Relaxed structures: Sc2InGaO6

In Sc2InGaO6, one Ga atom in 4 was replaced by Si, Cd or Pb. All runs used one cell of 40 atoms, in which the atoms and the lattice relaxed.

Sc2InGaO6 (R3), relaxed in r2SCAN (VASP):
{"group": "R3", "cell": {"a": 5.301, "c": 14.205}, "sites": [["Ga", "3a", 0, 0, 0.3524], ["In", "3a", 0, 0, 0.859], ["O", "9b", 0.0073, 0.7149, 0.2525], ["O", "9b", 0.0298, 0.3461, 0.4142], ["Sc", "3a", 0, 0, 0.1422], ["Sc", "3a", 0, 0, 0.6462]]}

Si substituting for Ga in Sc2InGaO6 (R3), 1 in 4, relaxed in r2SCAN (VASP):
{"group": "R3", "cell": {"a": 10.595, "c": 14.2}, "sites": [["Ga", "9b", 0.1666, 0.3348, 0.9809], ["In", "3a", 0, 0, 0.14], ["In", "9b", 0.1664, 0.3375, 0.4688], ["O", "9b", 0.005, 0.8548, 0.5951], ["O", "9b", 0.0051, 0.6467, 0.7489], ["O", "9b", 0.007, 0.1384, 0.7429], ["O", "9b", 0.0168, 0.3421, 0.5842], ["O", "9b", 0.0185, 0.193, 0.0812], ["O", "9b", 0.1568, 0.6742, 0.5848], ["O", "9b", 0.1602, 0.1553, 0.2533], ["O", "9b", 0.1718, 0.4802, 0.0807], ["Sc", "3a", 0, 0, 0.3524], ["Sc", "3a", 0, 0, 0.8614], ["Sc", "9b", 0.0001, 0.5011, 0.3515], ["Sc", "9b", 0.1685, 0.8309, 0.1917], ["Si", "3a", 0, 0, 0.6545]]}

Si substituting for Ga in Sc2InGaO6 (R3), 1 in 4, relaxed in PBEsol (VASP):
{"group": "R3", "cell": {"a": 10.569, "c": 14.149}, "sites": [["Ga", "9b", 0.1663, 0.335, 0.9801], ["In", "3a", 0, 0, 0.1394], ["In", "9b", 0.1663, 0.3374, 0.4682], ["O", "9b", 0.0046, 0.8536, 0.595], ["O", "9b", 0.0062, 0.647, 0.7492], ["O", "9b", 0.0083, 0.139, 0.7433], ["O", "9b", 0.0166, 0.3409, 0.5842], ["O", "9b", 0.0179, 0.1939, 0.0815], ["O", "9b", 0.1576, 0.6746, 0.5848], ["O", "9b", 0.1597, 0.1555, 0.2533], ["O", "9b", 0.1731, 0.4806, 0.081], ["Sc", "3a", 0, 0, 0.3523], ["Sc", "3a", 0, 0, 0.8618], ["Sc", "9b", 0.1654, 0.8319, 0.6848], ["Sc", "9b", 0.1683, 0.8305, 0.1918], ["Si", "3a", 0, 0, 0.6548]]}

Cd substituting for Ga in Sc2InGaO6 (R3), 1 in 4, spin-polarized, relaxed in r2SCAN (VASP):
{"group": "R3", "cell": {"a": 10.684, "c": 14.323}, "sites": [["Cd", "3a", 0, 0, 0.641], ["Ga", "9b", 0.1667, 0.3339, 0.9797], ["In", "3a", 0, 0, 0.1411], ["In", "9b", 0.1655, 0.8319, 0.4735], ["O", "9b", 0.0041, 0.6457, 0.7457], ["O", "9b", 0.011, 0.1572, 0.7556], ["O", "9b", 0.0127, 0.3393, 0.5877], ["O", "9b", 0.0173, 0.821, 0.5819], ["O", "9b", 0.0211, 0.1895, 0.0806], ["O", "9b", 0.1598, 0.149, 0.252], ["O", "9b", 0.1602, 0.6704, 0.5875], ["O", "9b", 0.1715, 0.4807, 0.0823], ["Sc", "3a", 0, 0, 0.3535], ["Sc", "3a", 0, 0, 0.8588], ["Sc", "9b", 0.0054, 0.5021, 0.8554], ["Sc", "9b", 0.1682, 0.8302, 0.6865]]}

Pb substituting for Ga in Sc2InGaO6 (R3), 1 in 4, spin-polarized, relaxed in r2SCAN (VASP):
{"group": "R3", "cell": {"a": 10.735, "c": 14.309}, "sites": [["Ga", "9b", 0, 0.5003, 0.6456], ["In", "3a", 0, 0, 0.1426], ["In", "9b", 0.1663, 0.8294, 0.4724], ["O", "9b", 0.0046, 0.6444, 0.7456], ["O", "9b", 0.0123, 0.158, 0.7531], ["O", "9b", 0.0126, 0.3394, 0.5888], ["O", "9b", 0.0168, 0.8106, 0.5827], ["O", "9b", 0.0218, 0.1886, 0.0814], ["O", "9b", 0.1594, 0.1476, 0.2529], ["O", "9b", 0.1619, 0.6691, 0.5873], ["O", "9b", 0.1716, 0.4823, 0.0855], ["Pb", "3a", 0, 0, 0.6321], ["Sc", "3a", 0, 0, 0.3553], ["Sc", "3a", 0, 0, 0.858], ["Sc", "9b", 0.0083, 0.5024, 0.8549], ["Sc", "9b", 0.1707, 0.8281, 0.6872]]}
